Relaxed structures: Ir2PdGa3

Films of Ir2PdGa3 with (110) faces were cut to different thicknesses. Each has the bulk's composition, and bare surfaces. The in-plane lattice was held at the bulk's, and all atoms relaxed.

Ir2PdGa3 (P4/mmm), relaxed in PBEsol:
{"group": "P4/mmm", "cell": {"a": 2.909, "c": 9.923}, "sites": [["Ga", "1d", 0.5, 0.5, 0.5], ["Ga", "2h", 0.5, 0.5, 0.1732], ["Ir", "2g", 0, 0, 0.335], ["Pd", "1a", 0, 0, 0]]}

Ir2PdGa3 (P4/mmm), relaxed in r2SCAN+D3(BJ)+SOC:
{"group": "P4/mmm", "cell": {"a": 2.9, "c": 9.936}, "sites": [["Ga", "1d", 0.5, 0.5, 0.5], ["Ga", "2h", 0.5, 0.5, 0.1734], ["Ir", "2g", 0, 0, 0.3353], ["Pd", "1a", 0, 0, 0]]}

The (110) surface of Ir2PdGa3 (P4/mmm), 4.1 Å film, relaxed in r2SCAN:
12
Lattice="9.9714 0 0 0 4.1226 0 0 0 15.0566" pbc="T T F"
Ga 4.986 0 6.288
Ga 1.851 0 6.506
Ga 8.121 0 6.506
Ir 3.469 2.061 6.524
Ir 6.502 2.061 6.524
Pd 0 2.061 6.585
Pd 0 0 8.472
Ir 3.469 0 8.532
Ir 6.502 0 8.532
Ga 1.851 2.061 8.551
Ga 8.121 2.061 8.551
Ga 4.986 2.061 8.769

The (110) surface of Ir2PdGa3 (P4/mmm), 4.1 Å film, relaxed in PBEsol:
12
Lattice="9.9229 0 0 0 4.1133 0 0 0 15.0566" pbc="T T F"
Ga 4.961 0 6.272
Ga 1.826 0 6.492
Ga 8.097 0 6.492
Ir 3.454 2.057 6.538
Ir 6.469 2.057 6.538
Pd 0 2.057 6.596
Pd 0 0 8.46
Ir 3.454 0 8.519
Ir 6.469 0 8.519
Ga 1.826 2.057 8.564
Ga 8.097 2.057 8.564
Ga 4.961 2.057 8.784

The (110) surface of Ir2PdGa3 (P4/mmm), 4.1 Å film, relaxed in r2SCAN+D3(BJ)+SOC:
12
Lattice="9.9354 0 0 0 4.1006 0 0 0 15.0566" pbc="T T F"
Ga 4.968 0 6.254
Ga 1.83 0 6.499
Ga 8.106 0 6.499
Ir 3.458 2.05 6.528
Ir 6.477 2.05 6.528
Pd 0 2.05 6.571
Pd 0 0 8.485
Ir 3.458 0 8.529
Ir 6.477 0 8.529
Ga 1.83 2.05 8.557
Ga 8.106 2.05 8.557
Ga 4.968 2.05 8.802

The (110) surface of Ir2PdGa3 (P4/mmm), 6.2 Å film, relaxed in r2SCAN:
18
Lattice="9.9714 0 0 0 4.1226 0 0 0 17.1132" pbc="T T F"
Ga 4.986 0 6.265
Ga 1.845 0 6.413
Ga 8.126 0 6.413
Pd 0 2.061 6.64
Ir 3.396 2.061 6.592
Ir 6.575 2.061 6.592
Pd 0 0 8.557
Ir 3.382 0 8.557
Ir 6.59 0 8.557
Ga 1.743 2.061 8.557
Ga 4.986 2.061 8.557
Ga 8.228 2.061 8.557
Pd 0 2.061 10.473
Ir 3.396 2.061 10.521
Ir 6.575 2.061 10.521
Ga 1.845 0 10.7
Ga 8.126 0 10.7
Ga 4.986 0 10.848

The (110) surface of Ir2PdGa3 (P4/mmm), 6.2 Å film, relaxed in PBEsol:
18
Lattice="9.9229 0 0 0 4.1133 0 0 0 17.1132" pbc="T T F"
Ga 4.961 0 6.281
Ga 1.809 0 6.408
Ga 8.114 0 6.408
Pd 0 2.057 6.641
Ir 3.367 2.057 6.601
Ir 6.556 2.057 6.601
Pd 0 0 8.557
Ir 3.356 0 8.557
Ir 6.567 0 8.557
Ga 1.72 2.057 8.557
Ga 4.961 2.057 8.557
Ga 8.203 2.057 8.557
Pd 0 2.057 10.472
Ir 3.367 2.057 10.512
Ir 6.556 2.057 10.512
Ga 1.809 0 10.706
Ga 8.114 0 10.706
Ga 4.961 0 10.832

The (110) surface of Ir2PdGa3 (P4/mmm), 6.2 Å film, relaxed in r2SCAN+D3(BJ)+SOC:
18
Lattice="9.9354 0 0 0 4.1006 0 0 0 17.1132" pbc="T T F"
Ga 4.968 0 6.24
Ga 1.831 0 6.403
Ga 8.104 0 6.403
Pd 0 2.05 6.626
Ir 3.393 2.05 6.584
Ir 6.542 2.05 6.584
Pd 0 0 8.557
Ir 3.349 0 8.557
Ir 6.587 0 8.557
Ga 1.728 2.05 8.557
Ga 4.968 2.05 8.557
Ga 8.208 2.05 8.557
Pd 0 2.05 10.488
Ir 3.393 2.05 10.529
Ir 6.542 2.05 10.529
Ga 1.831 0 10.71
Ga 8.104 0 10.71
Ga 4.968 0 10.873

The (110) surface of Ir2PdGa3 (P4/mmm), 8.2 Å film, relaxed in r2SCAN:
24
Lattice="9.9714 0 0 0 4.1226 0 0 0 19.1699" pbc="T T F"
Ga 4.986 0 6.16
Ga 1.878 0 6.396
Ga 8.093 0 6.396
Pd 0 2.061 6.62
Ir 3.474 2.061 6.562
Ir 6.497 2.061 6.562
Ga 1.744 2.061 8.472
Ga 8.228 2.061 8.472
Pd 0 0 8.62
Ir 3.327 0 8.628
Ir 6.644 0 8.628
Ga 4.986 2.061 8.552
Pd 0 2.061 10.55
Ir 3.327 2.061 10.541
Ir 6.644 2.061 10.541
Ga 4.986 0 10.618
Ga 1.744 0 10.698
Ga 8.228 0 10.698
Pd 0 0 12.55
Ir 3.474 0 12.608
Ir 6.497 0 12.608
Ga 1.878 2.061 12.774
Ga 8.093 2.061 12.774
Ga 4.986 2.061 13.01

The (110) surface of Ir2PdGa3 (P4/mmm), 8.2 Å film, relaxed in PBEsol:
24
Lattice="9.9229 0 0 0 4.1133 0 0 0 19.1699" pbc="T T F"
Ga 4.961 0 6.215
Ga 1.829 0 6.393
Ga 8.094 0 6.393
Pd 0 2.057 6.629
Ir 3.426 2.057 6.576
Ir 6.497 2.057 6.576
Ga 1.725 2.057 8.49
Ga 8.198 2.057 8.49
Pd 0 0 8.621
Ir 3.318 0 8.626
Ir 6.605 0 8.626
Ga 4.961 2.057 8.551
Pd 0 2.057 10.549
Ir 3.318 2.057 10.544
Ir 6.605 2.057 10.544
Ga 4.961 0 10.619
Ga 1.725 0 10.68
Ga 8.198 0 10.68
Pd 0 0 12.541
Ir 3.426 0 12.594
Ir 6.497 0 12.594
Ga 1.829 2.057 12.777
Ga 8.094 2.057 12.777
Ga 4.961 2.057 12.954

The (110) surface of Ir2PdGa3 (P4/mmm), 8.2 Å film, relaxed in r2SCAN+D3(BJ)+SOC:
24
Lattice="9.9354 0 0 0 4.1006 0 0 0 19.1699" pbc="T T F"
Ga 4.968 0 6.168
Ga 1.857 0 6.388
Ga 8.079 0 6.388
Pd 0 2.05 6.613
Ir 3.452 2.05 6.562
Ir 6.483 2.05 6.562
Ga 1.731 2.05 8.478
Ga 8.205 2.05 8.478
Pd 0 0 8.617
Ir 3.314 0 8.623
Ir 6.622 0 8.623
Ga 4.968 2.05 8.555
Ir 3.314 2.05 10.547
Ir 6.622 2.05 10.547
Ga 4.968 0 10.615
Pd 0 2.05 10.553
Ga 1.731 0 10.692
Ga 8.205 0 10.692
Pd 0 0 12.557
Ir 3.452 0 12.608
Ir 6.483 0 12.608
Ga 1.857 2.05 12.781
Ga 8.079 2.05 12.781
Ga 4.968 2.05 13.002

The (110) surface of Ir2PdGa3 (P4/mmm), 10.3 Å film, relaxed in r2SCAN:
30
Lattice="9.9714 0 0 0 4.1226 0 0 0 21.2265" pbc="T T F"
Ga 4.986 0 6.009
Ga 2.025 0 6.304
Ga 7.946 0 6.304
Pd 0 2.061 6.623
Ir 3.539 2.061 6.559
Ir 6.433 2.061 6.559
Ga 1.764 2.061 8.419
Ga 8.208 2.061 8.419
Pd 0 0 8.632
Ir 3.328 0 8.629
Ir 6.644 0 8.629
Ga 4.986 2.061 8.606
Ga 1.72 0 10.613
Ga 4.986 0 10.613
Ga 8.251 0 10.613
Pd 0 2.061 10.613
Ir 3.286 2.061 10.613
Ir 6.685 2.061 10.613
Pd 0 0 12.594
Ir 3.328 0 12.598
Ir 6.644 0 12.598
Ga 4.986 2.061 12.62
Ga 1.764 2.061 12.807
Ga 8.208 2.061 12.807
Pd 0 2.061 14.604
Ir 3.539 2.061 14.668
Ir 6.433 2.061 14.668
Ga 2.025 0 14.923
Ga 7.946 0 14.923
Ga 4.986 0 15.217

The (110) surface of Ir2PdGa3 (P4/mmm), 10.3 Å film, relaxed in PBEsol:
30
Lattice="9.9229 0 0 0 4.1133 0 0 0 21.2265" pbc="T T F"
Ga 4.961 0 6.08
Ga 1.933 0 6.338
Ga 7.99 0 6.338
Pd 0 2.057 6.62
Ir 3.495 2.057 6.578
Ir 6.428 2.057 6.578
Ga 1.738 2.057 8.445
Ga 8.185 2.057 8.445
Pd 0 0 8.627
Ir 3.304 0 8.632
Ir 6.619 0 8.632
Ga 4.961 2.057 8.601
Ga 1.703 0 10.613
Ga 4.961 0 10.613
Ga 8.22 0 10.613
Pd 0 2.057 10.613
Ir 3.287 2.057 10.613
Ir 6.636 2.057 10.613
Pd 0 0 12.6
Ir 3.304 0 12.594
Ir 6.619 0 12.594
Ga 4.961 2.057 12.625
Ga 1.738 2.057 12.782
Ga 8.185 2.057 12.782
Pd 0 2.057 14.607
Ir 3.495 2.057 14.649
Ir 6.428 2.057 14.649
Ga 1.933 0 14.889
Ga 7.99 0 14.889
Ga 4.961 0 15.147

The (110) surface of Ir2PdGa3 (P4/mmm), 10.3 Å film, relaxed in r2SCAN+D3(BJ)+SOC:
30
Lattice="9.9354 0 0 0 4.1006 0 0 0 21.2265" pbc="T T F"
Ga 4.968 0 6.029
Ga 1.974 0 6.316
Ga 7.961 0 6.316
Pd 0 2.05 6.605
Ir 3.512 2.05 6.568
Ir 6.423 2.05 6.568
Ga 1.743 2.05 8.433
Ga 8.192 2.05 8.433
Pd 0 0 8.625
Ir 3.304 0 8.63
Ir 6.631 0 8.63
Ga 4.968 2.05 8.606
Ga 1.708 0 10.613
Ga 4.968 0 10.613
Ga 8.228 0 10.613
Pd 0 2.05 10.613
Ir 3.284 2.05 10.613
Ir 6.651 2.05 10.613
Pd 0 0 12.602
Ir 3.304 0 12.597
Ir 6.631 0 12.597
Ga 4.968 2.05 12.62
Ga 1.743 2.05 12.793
Ga 8.192 2.05 12.793
Pd 0 2.05 14.622
Ir 3.512 2.05 14.658
Ir 6.423 2.05 14.658
Ga 1.974 0 14.911
Ga 7.961 0 14.911
Ga 4.968 0 15.197
